Relaxed structures: AlAs

One point defect at a time was put into AlAs: As vacancy; Al-on-As antisite; H interstitial. The perfect cell has 36 atoms. Its lattice was held, and the atoms relaxed.

A neutral As vacancy in AlAs (P63mc), 36-atom cell, spin-polarized, relaxed in PBEsol (GPAW):
{"group": "R3m", "cell": {"a": 12.033, "c": 19.774}, "sites": [["Al", "3a", 0, 0, 0.2212], ["Al", "3a", 0, 0, 0.5563], ["Al", "3a", 0, 0, 0.9116], ["Al", "9b", 0.2047, 0.1023, 0.0474], ["Al", "9b", 0.2194, 0.1097, 0.7261], ["Al", "9b", 0.2219, 0.1109, 0.3884], ["Al", "18c", 0, 0.3312, 0.221], ["As", "3a", 0, 0, 0.346], ["As", "3a", 0, 0, 0.6813], ["As", "9b", 0.2155, 0.1078, 0.8528], ["As", "9b", 0.2189, 0.1095, 0.1747], ["As", "9b", 0.2212, 0.1106, 0.5133], ["As", "18c", 0.0002, 0.3323, 0.0134]]}

A neutral H interstitial in AlAs (P63mc), 36-atom cell, spin-polarized, relaxed in PBEsol (GPAW):
37
Lattice="0 6.9473 6.5914 -6.0166 3.4737 -6.5914 -6.0166 -3.4737 6.5914" pbc="T T T"
H -6.222 3.6 -5.882
As -4.065 2.354 -4.165
As -8.059 2.338 -4.061
As -6.047 5.821 -4.061
As -2.185 1.269 -0.955
As -9.983 1.15 -0.855
As -5.981 8.082 -0.855
As -6.047 1.162 -0.795
As -8.04 4.649 -0.753
As -4.024 4.666 -0.795
Al -8.037 2.325 0.046
Al -6.026 5.809 0.046
Al -4.095 2.371 0.062
As -6.032 -1.13 2.462
As -8.028 2.311 2.52
As -4.031 2.335 2.539
As -10.021 5.793 2.471
As -6.009 5.808 2.52
As -2.032 5.8 2.462
Al -10.059 1.171 3.324
Al -8.018 4.637 3.331
Al -6.037 8.137 3.324
Al -6.026 1.154 3.403
Al -2.015 1.171 3.375
Al -4.006 4.653 3.403
As -7.963 4.605 5.799
As -5.989 0.967 5.865
As -3.826 4.714 5.865
Al -7.957 2.261 6.581
Al -4.06 2.351 6.583
Al -10.013 5.788 6.557
Al -5.93 5.772 6.581
Al -6.089 -1.591 6.716
Al -1.661 6.079 6.716
Al -8.072 4.668 9.794
Al -6.03 1.199 9.877
Al -4.047 4.633 9.877
